Crystal record: Ca3MgRh4N4 (I-42m)

This crystal was built from CaRhN (P42/mmc) by replacing 25% of the Ca by Mg in an ordered pattern.

The geometry is from r2SCAN (our DFT code, 500 eV cutoff) under symmetry constraints. Values from the hybrid HSE06 (our DFT code), PBEsol (our DFT code) and the machine-learned potential PET-MAD-S 1.6 follow a separate relaxation.

Computing times, on virtual CPUs of a shared AMD EPYC server
Method | k-points | One run
r2SCAN (our DFT code) | 7×7×7 | 95 s on 1 CPU
PBEsol (our DFT code) | 7×7×7 | 56 s on 1 CPU
TPSS (VASP) | 7×7×7 | not given
MS-B86bl (VASP) | 7×7×7 | not given
HSE06 (our DFT code) | 7×7×7 | 60 s on 12 CPUs
PET-MAD-S 1.6 | n/a | under 1 s on 1 CPU
One run is the wall time to compute the 12-atom cell from scratch, at fixed geometry with those k-points, plus any analysis of its bands, orbitals and charges, which differs between methods.

HSE06 tends to make a metal's bands too wide and its moments too large, so a GGA is often nearer to measurement. The density of states is a broadened average over interpolated bands, and can be 20% or more from the value at the Fermi level itself.

The crystal is tetragonal (I-42m). Its primitive cell in extended XYZ format, in Å:
12
Lattice="-3.7382 3.7382 0 -3.7382 -3.7382 0 3.7382 0 6.545" pbc="T T T"
N -3.738 -1.968 0.1
N -3.738 1.968 0.1
N 1.77 0 3.172
N -1.77 0 3.172
Mg 0 0 1.636
Ca -3.738 0 1.636
Ca 0 0 4.913
Ca -3.738 0 4.905
Rh -1.869 -1.869 0.134
Rh -1.869 1.869 0.134
Rh -1.869 -1.869 3.138
Rh -1.869 1.869 3.138

Property | r2SCAN | HSE06 | PBEsol | PET-MAD-S 1.6
Formation energy (eV/atom) | −0.597 | −0.506 | −0.563 | −0.655
Volume per atom (Å³) | 15.24 | 15.38 | 14.90 | 15.02
Bulk modulus (GPa) | n/a | n/a | 117 | 127
Density of states within 0.4 eV of E_F (states/eV per atom) | 0.41 | 0.33 | 0.42 | n/a
Shear modulus (GPa) | n/a | n/a | 54 | 56
Debye temperature from elasticity (K) | n/a | n/a | 415 | 425

It has no band gap in r2SCAN, and the states at the Fermi level are mainly Rh d and N p. It has none in HSE06 either.

At 0 K, r2SCAN finds no imaginary vibration at the zone centre. Its r2SCAN energy of mixing from CaRhN and MgRhN in the P42/mmc structure is +4 meV/atom.